Trigonal RuTa3O8 from first principles

RuTa3O8 was modelled from RuIr3O8 (R-3; itself made from IrO2 by substitution) by replacing Ir by Ta.

How was it computed?
Structure relaxed by PBEsol in the program VASP. Relaxed separately: the machine-learned potential SevenNet-0 and r2SCAN (VASP).

Computing times, on virtual CPUs of a shared server
Method | k-points | One run
PBEsol (VASP) | 7×7×7 | 3.4 min on 1 CPU
r2SCAN (VASP) | 7×7×7 | 3.8 min on 2 CPUs
SevenNet-0 | n/a | under 1 s on 1 CPU
One run is the wall time to compute the 12-atom cell from scratch, at fixed geometry with those k-points, plus any analysis of its bands, orbitals and charges, which differs between methods.

A machine-learned potential finds that this structure, once disturbed, distorts and gains at least 61 meV per atom. The density of states is a broadened average over interpolated bands, and can be 20% or more from the value at the Fermi level itself. A review of the runs doubts the density of states, as the average over energy may be far from the value at the Fermi level itself, and can even change the other way.

What does the calculation predict?
Method | Formation energy (eV/atom) | Volume per atom (Å³) | Bulk modulus (GPa) | Density of states within 0.4 eV of E_F (states/eV per atom)
PBEsol | −2.258 | 10.37 | n/a | 0.45
SevenNet-0 | −2.240 | 10.85 | 227 | n/a
r2SCAN | −2.433 | 10.55 | n/a | 0.32

It has no band gap in PBEsol, and the states at the Fermi level are mainly Ta d and Ru d.

What is known of its stability?
At 0 K, SevenNet-0 finds it unstable, with imaginary vibration at the zone centre (down to 74i cm⁻¹).

Where are the atoms?
{"space_group": "R-3 (No. 148, hexagonal axes)", "abc_angstrom": [7.108, 7.108, 8.531], "angles": [90, 90, 120], "sites": [["O", "6c", 0, 0, 0.1526], ["O", "18f", 0.2939, 0.3916, 0.0523], ["Ru", "3b", 0, 0, 0.5], ["Ta", "9d", 0, 0.5, 0.5]]}